Monoclinic In4Al3GaN7P from first principles

In4Al3GaN7P was derived from In4Ga4N7P (Pm; itself made from GaN by substitution) by replacing 75% of the Ga by Al in an ordered pattern.

Structure relaxed by PBE in the program VASP. Relaxed separately: the machine-learned potential PET-OMat-S.

Computing times, on virtual CPUs of a shared server
Method | k-points | One run
PBE (VASP) | 3×7×3 | 5.6 min on 1 CPU
r2SCAN (VASP) | 3×7×3 | 7.1 min on 2 CPUs
PET-OMat-S | n/a | under 1 s on 1 CPU
One run is the wall time to compute the 16-atom cell from scratch, at fixed geometry with those k-points, plus any analysis of its bands, orbitals and charges, which differs between methods.

The formation energy's elemental references include orthorhombic P.

The crystal is monoclinic (Pm). Its primitive cell in fractional coordinates:
a, b, c = 8.307, 3.425, 8.045 Å; α, β, γ = 90°, 92.58°, 90°
N 0.5185 0 0.6432
N 0.6453 0.5 0.9549
N 0.2378 0.5 0.8922
N 0.3967 0 0.2641
N 0.1642 0.5 0.4743
N 0.688 0.5 0.3818
N 0.8761 0 0.7205
P 0.9691 0 0.1766
Al 0.6739 0 0.8267
Al 0.1954 0 0.3666
Al 0.5809 0 0.419
Ga 0.7879 0.5 0.1608
In 0.3631 0.5 0.6681
In 0.4148 0.5 0.097
In 0.0808 0 0.8973
In 0.9076 0.5 0.5569

Ga has 2 N at 1.99 to 2.00 and 2 P at 2.28 Å.

Property | PBE | PET-OMat-S
Formation energy (eV/atom) | −0.422 | −0.470
Volume per atom (Å³) | 14.29 | 14.29
Bulk modulus (GPa) | n/a | 130

It has no band gap in PBE.

At 0 K, PET-OMat-S finds no imaginary vibration in a supercell of 64 atoms. Its PBE energy of mixing from In4Ga4N7P and In4Al4N7P in the Pm structure is −22 meV/atom.